Relaxed structures: NaCuSe

A uniaxial stress strained NaCuSe along [110]. Positive strain is tensile. The atoms and the rest of the lattice relaxed, so that the only stress is the imposed one.

NaCuSe (P4/nmm), relaxed in LDA (GPAW):
{"group": "P4/nmm", "origin": 2, "cell": {"a": 3.967, "c": 6.685}, "sites": [["Cu", "2b", 0.25, 0.75, 0.5], ["Na", "2c", 0.25, 0.25, 0.8387], ["Se", "2c", 0.25, 0.25, 0.2769]]}

NaCuSe (P4/nmm), relaxed in r2SCAN (GPAW):
{"group": "P4/nmm", "origin": 2, "cell": {"a": 4.061, "c": 6.837}, "sites": [["Cu", "2b", 0.25, 0.75, 0.5], ["Na", "2c", 0.25, 0.25, 0.8381], ["Se", "2c", 0.25, 0.25, 0.2766]]}

NaCuSe (P4/nmm), -1% uniaxial strain along [110], relaxed in PBEsol (VASP):
{"group": "Cmme", "cell": {"a": 5.638, "b": 5.724, "c": 6.83}, "sites": [["Cu", "4b", 0.25, 0, 0.5], ["Na", "4g", 0, 0.25, 0.8388], ["Se", "4g", 0, 0.25, 0.2795]]}

NaCuSe (P4/nmm), -1% uniaxial strain along [110], relaxed in LDA (SIESTA):
{"group": "Cmme", "cell": {"a": 5.58, "b": 5.667, "c": 6.711}, "sites": [["Cu", "4b", 0.25, 0, 0.5], ["Na", "4g", 0, 0.25, 0.8361], ["Se", "4g", 0, 0.25, 0.2727]]}

NaCuSe (P4/nmm), +1% uniaxial strain along [110], relaxed in PBEsol (VASP):
{"group": "Cmme", "cell": {"a": 5.669, "b": 5.751, "c": 6.799}, "sites": [["Cu", "4b", 0.25, 0, 0.5], ["Na", "4g", 0, 0.25, 0.1619], ["Se", "4g", 0, 0.25, 0.72]]}

NaCuSe (P4/nmm), +2% uniaxial strain along [110], relaxed in PBEsol (VASP):
{"group": "Cmme", "cell": {"a": 5.644, "b": 5.808, "c": 6.783}, "sites": [["Cu", "4b", 0.25, 0, 0.5], ["Na", "4g", 0, 0.25, 0.1622], ["Se", "4g", 0, 0.25, 0.7196]]}

NaCuSe (P4/nmm), +2% uniaxial strain along [110], relaxed in LDA (GPAW):
{"group": "Cmme", "cell": {"a": 5.56, "b": 5.72, "c": 6.655}, "sites": [["Cu", "4b", 0.25, 0, 0.5], ["Na", "4g", 0, 0.25, 0.1619], ["Se", "4g", 0, 0.25, 0.7224]]}

NaCuSe (P4/nmm), +2% uniaxial strain along [110], relaxed in r2SCAN (GPAW):
{"group": "Cmme", "cell": {"a": 5.693, "b": 5.853, "c": 6.807}, "sites": [["Cu", "4b", 0.25, 0, 0.5], ["Na", "4g", 0, 0.25, 0.1625], ["Se", "4g", 0, 0.25, 0.7228]]}

NaCuSe (P4/nmm), +2% uniaxial strain along [110], other dimensions held, relaxed in PBEsol (VASP):
{"group": "Cmme", "cell": {"a": 5.694, "b": 5.808, "c": 6.813}, "sites": [["Cu", "4b", 0.25, 0, 0.5], ["Na", "4g", 0, 0.25, 0.163], ["Se", "4g", 0, 0.25, 0.7182]]}

NaCuSe (P4/nmm), +2% uniaxial strain along [110], other dimensions held, relaxed in LDA (SIESTA):
{"group": "Cmme", "cell": {"a": 5.636, "b": 5.749, "c": 6.7}, "sites": [["Cu", "4b", 0.25, 0, 0.5], ["Na", "4g", 0, 0.25, 0.1658], ["Se", "4g", 0, 0.25, 0.7249]]}
